Relaxed structures: IrGe4

In IrGe4, one Ir atom in 6 was replaced by Ca or Y. All runs used one cell of 30 atoms, in which the atoms and the lattice relaxed.

Ca substituting for Ir in IrGe4 (P3121), 1 in 6, relaxed in r2SCAN:
{"group": "C2", "cell": {"a": 10.726, "b": 6.257, "c": 16.443, "beta": 91.0}, "sites": [["Ca", "2b", 0, 0.2405, 0.5], ["Ge", "4c", 0.0043, 0.6386, 0.2353], ["Ge", "4c", 0.0068, 0.0962, 0.2446], ["Ge", "4c", 0.009, 0.7608, 0.5797], ["Ge", "4c", 0.0406, 0.9818, 0.0806], ["Ge", "4c", 0.0933, 0.3867, 0.6607], ["Ge", "4c", 0.1086, 0.3821, 0.1367], ["Ge", "4c", 0.1295, 0.6704, 0.9786], ["Ge", "4c", 0.1883, 0.2114, 0.9206], ["Ge", "4c", 0.2148, 0.6144, 0.4463], ["Ge", "4c", 0.2413, 0.0186, 0.7195], ["Ge", "4c", 0.2443, 0.2202, 0.3907], ["Ge", "4c", 0.2471, 0.9985, 0.1826], ["Ir", "2a", 0, 0.3355, 0], ["Ir", "4c", 0.1544, 0.861, 0.8444], ["Ir", "4c", 0.1687, 0.8713, 0.3191]]}

Ca substituting for Ir in IrGe4 (P3121), 1 in 6, relaxed in PBEsol:
{"group": "C2", "cell": {"a": 10.635, "b": 6.221, "c": 16.397, "beta": 90.16}, "sites": [["Ca", "2b", 0, 0.76, 0.5], ["Ge", "4c", 0.0012, 0.8985, 0.2445], ["Ge", "4c", 0.0019, 0.361, 0.2364], ["Ge", "4c", 0.023, 0.2312, 0.4207], ["Ge", "4c", 0.0432, 0.0246, 0.9196], ["Ge", "4c", 0.1031, 0.6127, 0.3435], ["Ge", "4c", 0.1053, 0.6175, 0.8643], ["Ge", "4c", 0.1317, 0.3349, 0.0224], ["Ge", "4c", 0.1895, 0.7921, 0.0801], ["Ge", "4c", 0.2154, 0.3769, 0.5524], ["Ge", "4c", 0.228, 0.7791, 0.6118], ["Ge", "4c", 0.2439, 0.0036, 0.8155], ["Ge", "4c", 0.2486, 0.4839, 0.7198], ["Ir", "2a", 0, 0.6686, 0], ["Ir", "4c", 0.1575, 0.1406, 0.1557], ["Ir", "4c", 0.1578, 0.1291, 0.6795]]}

Ca substituting for Ir in IrGe4 (P3121), 1 in 6, relaxed in HSE06:
{"group": "C2", "cell": {"a": 10.675, "b": 6.248, "c": 16.415, "beta": 90.55}, "sites": [["Ca", "2a", 0, 0.246, 0], ["Ge", "4c", 0.0021, 0.6389, 0.7351], ["Ge", "4c", 0.0048, 0.0964, 0.7432], ["Ge", "4c", 0.0154, 0.7702, 0.0799], ["Ge", "4c", 0.0406, 0.9799, 0.5804], ["Ge", "4c", 0.0957, 0.3852, 0.1601], ["Ge", "4c", 0.1075, 0.3838, 0.6355], ["Ge", "4c", 0.1308, 0.6673, 0.4778], ["Ge", "4c", 0.1887, 0.2091, 0.4204], ["Ge", "4c", 0.2117, 0.6163, 0.9466], ["Ge", "4c", 0.2385, 0.2185, 0.8885], ["Ge", "4c", 0.2436, 0.0189, 0.2201], ["Ge", "4c", 0.2473, 0.9963, 0.6837], ["Ir", "2b", 0, 0.3348, 0.5], ["Ir", "4c", 0.1565, 0.8591, 0.3445], ["Ir", "4c", 0.1651, 0.8698, 0.8191]]}

Y substituting for Ir in IrGe4 (P3121), 1 in 6, relaxed in r2SCAN:
{"group": "C2", "cell": {"a": 10.665, "b": 6.242, "c": 16.472, "beta": 90.45}, "sites": [["Ge", "4c", 0.0042, 0.9051, 0.2445], ["Ge", "4c", 0.0049, 0.3662, 0.2369], ["Ge", "4c", 0.0253, 0.2136, 0.4223], ["Ge", "4c", 0.0379, 0.0225, 0.9194], ["Ge", "4c", 0.1031, 0.6224, 0.8633], ["Ge", "4c", 0.105, 0.6127, 0.3435], ["Ge", "4c", 0.1303, 0.3338, 0.0216], ["Ge", "4c", 0.1918, 0.7924, 0.0794], ["Ge", "4c", 0.2011, 0.3802, 0.5518], ["Ge", "4c", 0.2252, 0.7797, 0.613], ["Ge", "4c", 0.2389, 0.0048, 0.8178], ["Ge", "4c", 0.2492, 0.4836, 0.7193], ["Ir", "2a", 0, 0.6689, 0], ["Ir", "4c", 0.1562, 0.1316, 0.6815], ["Ir", "4c", 0.1601, 0.1432, 0.1555], ["Y", "2b", 0, 0.7478, 0.5]]}

Y substituting for Ir in IrGe4 (P3121), 1 in 6, relaxed in PBEsol:
{"group": "C2", "cell": {"a": 10.599, "b": 6.199, "c": 16.413, "beta": 91.31}, "sites": [["Ge", "4c", 0.0089, 0.3654, 0.738], ["Ge", "4c", 0.0094, 0.9011, 0.7448], ["Ge", "4c", 0.0386, 0.2087, 0.9215], ["Ge", "4c", 0.0412, 0.0288, 0.4195], ["Ge", "4c", 0.1018, 0.621, 0.3643], ["Ge", "4c", 0.112, 0.6093, 0.8475], ["Ge", "4c", 0.1327, 0.3385, 0.5224], ["Ge", "4c", 0.1921, 0.7956, 0.5802], ["Ge", "4c", 0.2032, 0.3699, 0.0483], ["Ge", "4c", 0.2129, 0.7778, 0.1155], ["Ge", "4c", 0.2375, 0.0071, 0.3154], ["Ge", "4c", 0.2422, 0.4854, 0.2194], ["Ir", "2b", 0, 0.6727, 0.5], ["Ir", "4c", 0.1487, 0.1328, 0.1791], ["Ir", "4c", 0.1617, 0.1449, 0.6558], ["Y", "2a", 0, 0.7549, 0]]}

Y substituting for Ir in IrGe4 (P3121), 1 in 6, relaxed in HSE06:
{"group": "C2", "cell": {"a": 10.628, "b": 6.221, "c": 16.453, "beta": 90.83}, "sites": [["Ge", "4c", 0.0059, 0.9045, 0.7436], ["Ge", "4c", 0.0071, 0.3656, 0.7368], ["Ge", "4c", 0.0309, 0.2095, 0.922], ["Ge", "4c", 0.0381, 0.0245, 0.4196], ["Ge", "4c", 0.1025, 0.6212, 0.3646], ["Ge", "4c", 0.1079, 0.6113, 0.8444], ["Ge", "4c", 0.132, 0.3367, 0.5223], ["Ge", "4c", 0.1918, 0.7941, 0.5795], ["Ge", "4c", 0.2021, 0.3754, 0.051], ["Ge", "4c", 0.2189, 0.7794, 0.1159], ["Ge", "4c", 0.2389, 0.0066, 0.3167], ["Ge", "4c", 0.2459, 0.4845, 0.2204], ["Ir", "2b", 0, 0.6692, 0.5], ["Ir", "4c", 0.153, 0.1335, 0.1814], ["Ir", "4c", 0.1617, 0.1446, 0.6553], ["Y", "2a", 0, 0.7478, 0]]}

Y substituting for Ir in IrGe4 (P3121), 1 in 6, relaxed in HISS:
{"group": "C2", "cell": {"a": 10.58, "b": 6.207, "c": 16.347, "beta": 90.15}, "sites": [["Ge", "4c", 0.0017, 0.9065, 0.243], ["Ge", "4c", 0.0037, 0.3655, 0.2365], ["Ge", "4c", 0.0231, 0.2101, 0.4222], ["Ge", "4c", 0.037, 0.0209, 0.9196], ["Ge", "4c", 0.1017, 0.6157, 0.3415], ["Ge", "4c", 0.1035, 0.6206, 0.8638], ["Ge", "4c", 0.1309, 0.3346, 0.0221], ["Ge", "4c", 0.1915, 0.7923, 0.0794], ["Ge", "4c", 0.2021, 0.3835, 0.5522], ["Ge", "4c", 0.2293, 0.7805, 0.6141], ["Ge", "4c", 0.2411, 0.006, 0.8174], ["Ge", "4c", 0.2489, 0.9825, 0.2801], ["Ir", "2a", 0, 0.6668, 0], ["Ir", "4c", 0.1585, 0.1324, 0.6816], ["Ir", "4c", 0.1604, 0.1438, 0.1555], ["Y", "2b", 0, 0.7432, 0.5]]}
